Relaxed structures: La5AgPb3

In La5AgPb3, one La atom in 20 (14-fold site) was replaced by Ca, Sr or Ba. All runs used one cell of 36 atoms, in which the atoms and the lattice relaxed.

La5AgPb3 (P63/mcm), relaxed in HSE06:
{"group": "P6_3/mcm", "cell": {"a": 9.83, "c": 7.023}, "sites": [["Ag", "2b", 0, 0, 0], ["La", "4d", "1/3", "2/3", 0], ["La", "6g", 0, 0.2711, 0.25], ["Pb", "6g", 0, 0.3781, 0.75]]}

La5AgPb3 (P63/mcm), relaxed in HSEsol:
{"group": "P6_3/mcm", "cell": {"a": 9.747, "c": 6.898}, "sites": [["Ag", "2b", 0, 0, 0], ["La", "4d", "1/3", "2/3", 0], ["La", "6g", 0, 0.2717, 0.25], ["Pb", "6g", 0, 0.3773, 0.75]]}

Ca substituting for La (14-fold site) in La5AgPb3 (P63/mcm), 1 in 20, relaxed in r2SCAN:
{"group": "P312", "cell": {"a": 9.814, "c": 14.046}, "sites": [["Ag", "1a", 0, 0, 0], ["Ag", "1b", 0, 0, 0.5], ["Ag", "2g", 0, 0, 0.242], ["Ca", "1c", "1/3", "2/3", 0], ["La", "1d", "1/3", "2/3", 0.5], ["La", "1e", "2/3", "1/3", 0], ["La", "1f", "2/3", "1/3", 0.5], ["La", "2h", "1/3", "2/3", 0.2567], ["La", "2i", "2/3", "1/3", 0.2522], ["La", "6l", 0.0001, 0.268, 0.6259], ["La", "6l", 0.0008, 0.2753, 0.1229], ["Pb", "6l", 0.0012, 0.3783, 0.8747], ["Pb", "6l", 0.3791, 0.0002, 0.3749]]}

Ca substituting for La (14-fold site) in La5AgPb3 (P63/mcm), 1 in 20, relaxed in PBEsol:
{"group": "P312", "cell": {"a": 9.72, "c": 13.62}, "sites": [["Ag", "1a", 0, 0, 0], ["Ag", "1b", 0, 0, 0.5], ["Ag", "2g", 0, 0, 0.2369], ["Ca", "1c", "1/3", "2/3", 0], ["La", "1d", "1/3", "2/3", 0.5], ["La", "1e", "2/3", "1/3", 0], ["La", "1f", "2/3", "1/3", 0.5], ["La", "2h", "1/3", "2/3", 0.2604], ["La", "2i", "2/3", "1/3", 0.2522], ["La", "6l", 0.0001, 0.2694, 0.6264], ["La", "6l", 0.0012, 0.2804, 0.1229], ["Pb", "6l", 0.001, 0.3752, 0.8741], ["Pb", "6l", 0.378, 0.0008, 0.3754]]}

Ca substituting for La (14-fold site) in La5AgPb3 (P63/mcm), 1 in 20, relaxed in HSE06:
{"group": "P312", "cell": {"a": 9.806, "c": 14.074}, "sites": [["Ag", "1a", 0, 0, 0], ["Ag", "1b", 0, 0, 0.5], ["Ag", "2g", 0, 0, 0.2428], ["Ca", "1c", "1/3", "2/3", 0], ["La", "1d", "1/3", "2/3", 0.5], ["La", "1e", "2/3", "1/3", 0], ["La", "1f", "2/3", "1/3", 0.5], ["La", "2h", "1/3", "2/3", 0.2552], ["La", "2i", "2/3", "1/3", 0.252], ["La", "6l", 0.0013, 0.276, 0.1229], ["La", "6l", 0.2689, 0.0002, 0.6258], ["Pb", "6l", 0.0003, 0.3791, 0.3749], ["Pb", "6l", 0.3776, 0.0003, 0.8742]]}

Sr substituting for La (14-fold site) in La5AgPb3 (P63/mcm), 1 in 20, relaxed in r2SCAN:
{"group": "P312", "cell": {"a": 9.829, "c": 14.102}, "sites": [["Ag", "1a", 0, 0, 0], ["Ag", "1b", 0, 0, 0.5], ["Ag", "2g", 0, 0, 0.2473], ["La", "1d", "1/3", "2/3", 0.5], ["La", "1e", "2/3", "1/3", 0], ["La", "1f", "2/3", "1/3", 0.5], ["La", "2h", "1/3", "2/3", 0.2594], ["La", "2i", "2/3", "1/3", 0.2535], ["La", "6l", 0.001, 0.2727, 0.1251], ["La", "6l", 0.2691, 0.0001, 0.6247], ["Pb", "6l", 0.3784, 0.0003, 0.3753], ["Pb", "6l", 0.3796, 0.0025, 0.8727], ["Sr", "1c", "1/3", "2/3", 0]]}

Sr substituting for La (14-fold site) in La5AgPb3 (P63/mcm), 1 in 20, relaxed in PBEsol:
{"group": "P312", "cell": {"a": 9.737, "c": 13.657}, "sites": [["Ag", "1a", 0, 0, 0], ["Ag", "1b", 0, 0, 0.5], ["Ag", "2g", 0, 0, 0.2404], ["La", "1d", "1/3", "2/3", 0.5], ["La", "1e", "2/3", "1/3", 0], ["La", "1f", "2/3", "1/3", 0.5], ["La", "2h", "1/3", "2/3", 0.2629], ["La", "2i", "2/3", "1/3", 0.2536], ["La", "6l", 0.0017, 0.2787, 0.1244], ["La", "6l", 0.27, 0, 0.6255], ["Pb", "6l", 0.3763, 0.0028, 0.8723], ["Pb", "6l", 0.3774, 0.001, 0.3757], ["Sr", "1c", "1/3", "2/3", 0]]}

Sr substituting for La (14-fold site) in La5AgPb3 (P63/mcm), 1 in 20, relaxed in HSE06:
{"group": "P312", "cell": {"a": 9.819, "c": 14.136}, "sites": [["Ag", "1a", 0, 0, 0], ["Ag", "1b", 0, 0, 0.5], ["Ag", "2g", 0, 0, 0.2472], ["La", "1d", "1/3", "2/3", 0.5], ["La", "1e", "2/3", "1/3", 0], ["La", "1f", "2/3", "1/3", 0.5], ["La", "2h", "1/3", "2/3", 0.2572], ["La", "2i", "2/3", "1/3", 0.253], ["La", "6l", 0.001, 0.2734, 0.1249], ["La", "6l", 0.2698, 0.0003, 0.6248], ["Pb", "6l", 0.0001, 0.3786, 0.3753], ["Pb", "6l", 0.3797, 0.0032, 0.8721], ["Sr", "1c", "1/3", "2/3", 0]]}

Ba substituting for La (14-fold site) in La5AgPb3 (P63/mcm), 1 in 20, relaxed in r2SCAN:
{"group": "P312", "cell": {"a": 9.847, "c": 14.149}, "sites": [["Ag", "1a", 0, 0, 0], ["Ag", "1b", 0, 0, 0.5], ["Ag", "2g", 0, 0, 0.2495], ["Ba", "1c", "1/3", "2/3", 0], ["La", "1d", "1/3", "2/3", 0.5], ["La", "1e", "2/3", "1/3", 0], ["La", "1f", "2/3", "1/3", 0.5], ["La", "2h", "1/3", "2/3", 0.2585], ["La", "2i", "2/3", "1/3", 0.2552], ["La", "6l", 0.0017, 0.2714, 0.1267], ["La", "6l", 0.2694, 0.0006, 0.6242], ["Pb", "6l", 0.0005, 0.3785, 0.3757], ["Pb", "6l", 0.3822, 0.0079, 0.8698]]}

Ba substituting for La (14-fold site) in La5AgPb3 (P63/mcm), 1 in 20, relaxed in PBEsol:
{"group": "P312", "cell": {"a": 9.759, "c": 13.655}, "sites": [["Ag", "1a", 0, 0, 0], ["Ag", "1b", 0, 0, 0.5], ["Ag", "2g", 0, 0, 0.239], ["Ba", "1c", "1/3", "2/3", 0], ["La", "1d", "1/3", "2/3", 0.5], ["La", "1e", "2/3", "1/3", 0], ["La", "1f", "2/3", "1/3", 0.5], ["La", "2h", "1/3", "2/3", 0.26], ["La", "2i", "2/3", "1/3", 0.2557], ["La", "6l", 0.003, 0.2795, 0.1246], ["La", "6l", 0.2696, 0.0003, 0.6255], ["Pb", "6l", 0.3773, 0, 0.3757], ["Pb", "6l", 0.3781, 0.0086, 0.87]]}

Ba substituting for La (14-fold site) in La5AgPb3 (P63/mcm), 1 in 20, relaxed in HSE06:
{"group": "P312", "cell": {"a": 9.835, "c": 14.186}, "sites": [["Ag", "1a", 0, 0, 0], ["Ag", "1b", 0, 0, 0.5], ["Ag", "2g", 0, 0, 0.25], ["Ba", "1c", "1/3", "2/3", 0], ["La", "1d", "1/3", "2/3", 0.5], ["La", "1e", "2/3", "1/3", 0], ["La", "1f", "2/3", "1/3", 0.5], ["La", "2h", "1/3", "2/3", 0.256], ["La", "2i", "2/3", "1/3", 0.2542], ["La", "6l", 0.0013, 0.2716, 0.1265], ["La", "6l", 0.2702, 0.0005, 0.6243], ["Pb", "6l", 0.0007, 0.3788, 0.3756], ["Pb", "6l", 0.382, 0.0077, 0.8694]]}

Ba substituting for La (14-fold site) in La5AgPb3 (P63/mcm), 1 in 20, relaxed in HSEsol:
{"group": "P312", "cell": {"a": 9.75, "c": 13.931}, "sites": [["Ag", "1a", 0, 0, 0], ["Ag", "1b", 0, 0, 0.5], ["Ag", "2g", 0, 0, 0.2482], ["Ba", "1c", "1/3", "2/3", 0], ["La", "1d", "1/3", "2/3", 0.5], ["La", "1e", "2/3", "1/3", 0], ["La", "1f", "2/3", "1/3", 0.5], ["La", "2h", "1/3", "2/3", 0.2566], ["La", "2i", "2/3", "1/3", 0.2549], ["La", "6l", 0.0018, 0.2732, 0.126], ["La", "6l", 0.2702, 0.0007, 0.6245], ["Pb", "6l", 0.0008, 0.3782, 0.3756], ["Pb", "6l", 0.3811, 0.0079, 0.8696]]}
